Relaxed structures: Mg2PbS3

In Mg2PbS3, every Mg atom was replaced by Be, Sr or Ba. Each began in the structure of Mg2PbS3, and the atoms and the lattice relaxed within its symmetry.

Mg2PbS3 (P-3m1), relaxed in r2SCAN (our DFT code):
{"group": "P-3m1", "cell": {"a": 3.833, "c": 9.669}, "sites": [["Mg", "2d", "1/3", "2/3", 0.3473], ["Pb", "1a", 0, 0, 0], ["S", "1b", 0, 0, 0.5], ["S", "2d", "1/3", "2/3", 0.7994]]}

Mg2PbS3 (P-3m1), relaxed in WC (Quantum ESPRESSO):
{"group": "P-3m1", "cell": {"a": 3.814, "c": 9.589}, "sites": [["Mg", "2d", "1/3", "2/3", 0.3467], ["Pb", "1a", 0, 0, 0], ["S", "1b", 0, 0, 0.5], ["S", "2d", "1/3", "2/3", 0.8004]]}

Mg2PbS3 (P-3m1), relaxed in r2SCAN+SOC (our DFT code):
{"group": "P-3m1", "cell": {"a": 3.83, "c": 9.672}, "sites": [["Mg", "2d", "1/3", "2/3", 0.3472], ["Pb", "1a", 0, 0, 0], ["S", "1b", 0, 0, 0.5], ["S", "2d", "1/3", "2/3", 0.7992]]}

Mg2PbS3 (P-3m1), relaxed in SCAN+rVV10 (VASP):
{"group": "P-3m1", "cell": {"a": 3.809, "c": 9.629}, "sites": [["Mg", "2d", "1/3", "2/3", 0.3474], ["Pb", "1a", 0, 0, 0], ["S", "1b", 0, 0, 0.5], ["S", "2d", "1/3", "2/3", 0.7987]]}

Be2PbS3 (P-3m1), unstable to distortion according to a learned potential, relaxed in WC (Quantum ESPRESSO):
{"group": "P-3m1", "cell": {"a": 3.454, "c": 9.278}, "sites": [["Be", "2d", "1/3", "2/3", 0.352], ["Pb", "1a", 0, 0, 0], ["S", "1b", 0, 0, 0.5], ["S", "2d", "1/3", "2/3", 0.7667]]}

Be2PbS3 (P-3m1), unstable to distortion according to a learned potential, relaxed in r2SCAN+SOC (our DFT code):
{"group": "P-3m1", "cell": {"a": 3.489, "c": 9.342}, "sites": [["Be", "2d", "1/3", "2/3", 0.3514], ["Pb", "1a", 0, 0, 0], ["S", "1b", 0, 0, 0.5], ["S", "2d", "1/3", "2/3", 0.7679]]}

Be2PbS3 (P-3m1), unstable to distortion according to a learned potential, relaxed in SCAN+rVV10 (VASP):
{"group": "P-3m1", "cell": {"a": 3.475, "c": 9.308}, "sites": [["Be", "2d", "1/3", "2/3", 0.3515], ["Pb", "1a", 0, 0, 0], ["S", "1b", 0, 0, 0.5], ["S", "2d", "1/3", "2/3", 0.7681]]}

Sr2PbS3 (P-3m1), relaxed in PBEsol (our DFT code):
{"group": "P-3m1", "cell": {"a": 4.209, "c": 10.329}, "sites": [["Pb", "1a", 0, 0, 0], ["S", "1b", 0, 0, 0.5], ["S", "2d", "1/3", "2/3", 0.8318], ["Sr", "2d", "1/3", "2/3", 0.3327]]}

Sr2PbS3 (P-3m1), relaxed in WC (Quantum ESPRESSO):
{"group": "P-3m1", "cell": {"a": 4.209, "c": 10.327}, "sites": [["Pb", "1a", 0, 0, 0], ["S", "1b", 0, 0, 0.5], ["S", "2d", "1/3", "2/3", 0.8319], ["Sr", "2d", "1/3", "2/3", 0.3326]]}

Sr2PbS3 (P-3m1), relaxed in r2SCAN+SOC (our DFT code):
{"group": "P-3m1", "cell": {"a": 4.261, "c": 10.442}, "sites": [["Pb", "1a", 0, 0, 0], ["S", "1b", 0, 0, 0.5], ["S", "2d", "1/3", "2/3", 0.832], ["Sr", "2d", "1/3", "2/3", 0.3325]]}

Sr2PbS3 (P-3m1), relaxed in SCAN+rVV10 (VASP):
{"group": "P-3m1", "cell": {"a": 4.244, "c": 10.398}, "sites": [["Pb", "1a", 0, 0, 0], ["S", "1b", 0, 0, 0.5], ["S", "2d", "1/3", "2/3", 0.8324], ["Sr", "2d", "1/3", "2/3", 0.3323]]}

Ba2PbS3 (P-3m1), relaxed in r2SCAN+SOC (our DFT code):
{"group": "P-3m1", "cell": {"a": 4.452, "c": 10.802}, "sites": [["Ba", "2d", "1/3", "2/3", 0.3252], ["Pb", "1a", 0, 0, 0], ["S", "1b", 0, 0, 0.5], ["S", "2d", "1/3", "2/3", 0.845]]}

Ba2PbS3 (P-3m1), relaxed in SCAN+rVV10 (VASP):
{"group": "P-3m1", "cell": {"a": 4.428, "c": 10.751}, "sites": [["Ba", "2d", "1/3", "2/3", 0.3253], ["Pb", "1a", 0, 0, 0], ["S", "1b", 0, 0, 0.5], ["S", "2d", "1/3", "2/3", 0.845]]}
